Mn2RuGa (P4/mmm)

Mn2RuGa was built from Mn2FeGe (P4/mmm) by replacing Ge by Ga, then replacing Fe by Ru.

Method
We optimised the atoms and lattice with plane-wave PBEsol in VASP, keeping the symmetry. We then ran r2SCAN+SOC (VASP) on the result.

Computing times, on virtual CPUs of a shared Intel Xeon server
Method | k-points | One run
PBEsol (VASP) | 10×10×12 | not given
r2SCAN+SOC (VASP) | 10×10×12 | not given
MS2 (VASP) | 10×10×12 | not given
MS-B86bl (VASP) | 10×10×12 | not given
PBEsol+DMFT (w2dynamics) | 18×18×18 | 11 min on 8 CPUs
One run is the wall time to compute the 4-atom cell from scratch, at fixed geometry with those k-points, plus any analysis of its bands, orbitals and charges, which differs between methods. DMFT's k-points and times are for primitive cells, which can have fewer atoms, and one run covers its bands and all the iterations of its loop.

The cell's proportions changed by 26% as it relaxed. The formation energy's elemental references include antiferromagnetic fcc Mn. The anisotropy is the energy with the spins across an axis, as a mean over such directions, less that with them along it. Here that axis is the crystal's main axis of symmetry. It is the spin-orbit part alone, with no dipolar or shape energy, for a perfectly ordered crystal at 0 K, from the magnetic force theorem on a finer k-mesh than the one listed (in the first method, 18×18×17). In tests on 17 metals, PBEsol gave the measured sign for 16, but came within a factor of two for only 10. Bulk Mn2RuGa was computed with parallel spins. At its relaxed geometry under PBEsol, the lower of two antiparallel starts ends about 125 meV per magnetic atom lower, so the moment, gap and stability given are not the ground state's.

Structure
The crystal is tetragonal (P4/mmm). Its primitive cell in extended XYZ format, in Å:
4
Lattice="3.6223 0 0 0 3.6223 0 0 0 3.826" pbc="T T T"
Mn 0 1.811 1.913
Mn 1.811 0 1.913
Ru 0 0 0
Ga 1.811 1.811 0

Stability
At 0 K, PBEsol finds no imaginary vibration at the zone centre.

Properties
Property | PBEsol | r2SCAN+SOC
Formation energy (eV/atom) | −0.031 | n/a
Spin moment per atom (μB) | 1.17 | 1.75
Volume per atom (Å³) | 12.55 | n/a
Magnetocrystalline anisotropy (positive for an easy axis), in meV/atom | 0.167 | n/a

It has no band gap in PBEsol, and the states at the Fermi level are mainly Mn d and Ru d. The machine-learned potential SevenNet-l3i5 has no result, as it relaxes the crystal to another structure. Dynamical mean-field theory (PBEsol+DMFT in w2dynamics; U = 6 eV and J = 0.76 eV on Mn d; U = 4.7 eV and J = 0.62 eV on Ru d) describes the paramagnet at 600 K. Such results depend on U and J. The paramagnet is a bad metal, in which d electrons of Mn scatter too strongly to form quasiparticles, so it has no mass enhancement. It has unscreened d moments of up to 2.8 μB.